Relaxed structures: RhPtNiGa

Films of RhPtNiGa with (110) faces were cut to different thicknesses. Each has the bulk's composition, and bare surfaces. The in-plane lattice was held at the bulk's, and all atoms relaxed.

The (110) surface of RhPtNiGa (F-43m), 4.2 Å film, spin-polarized, relaxed in PBEsol:
8
Lattice="5.9477 0 0 0 4.2056 0 0 0 15.1028" pbc="T T F"
Ga 5.932 2.103 6.35
Ni 2.987 2.103 6.49
Pt 1.535 0 6.572
Rh 4.415 0 6.649
Rh 1.441 2.103 8.454
Pt 4.509 2.103 8.531
Ni 0.013 0 8.613
Ga 2.958 0 8.753

The (110) surface of RhPtNiGa (F-43m), 6.3 Å film, spin-polarized, relaxed in PBEsol:
12
Lattice="5.9477 0 0 0 4.2056 0 0 0 17.2056" pbc="T T F"
Ga 5.943 2.103 6.419
Ni 2.993 2.103 6.465
Pt 1.488 0 6.586
Rh 4.432 0 6.607
Ga 2.977 0 8.603
Ni 5.93 0 8.603
Rh 1.525 2.103 8.603
Pt 4.466 2.103 8.603
Pt 1.488 0 10.62
Rh 4.432 0 10.599
Ni 2.993 2.103 10.741
Ga 5.943 2.103 10.786

The (110) surface of RhPtNiGa (F-43m), 8.4 Å film, spin-polarized, relaxed in PBEsol:
16
Lattice="5.9477 0 0 0 4.2056 0 0 0 19.3084" pbc="T T F"
Ni 3.001 2.103 6.445
Ga 5.939 2.103 6.396
Pt 1.51 0 6.601
Rh 4.409 0 6.63
Ni 5.936 0 8.602
Rh 1.509 2.103 8.581
Pt 4.457 2.103 8.593
Ga 2.977 0 8.675
Ga 0.004 2.103 10.633
Pt 1.483 0 10.716
Rh 4.483 0 10.727
Ni 2.963 2.103 10.706
Rh 1.435 2.103 12.678
Pt 4.484 2.103 12.707
Ni 0.028 0 12.864
Ga 2.965 0 12.912
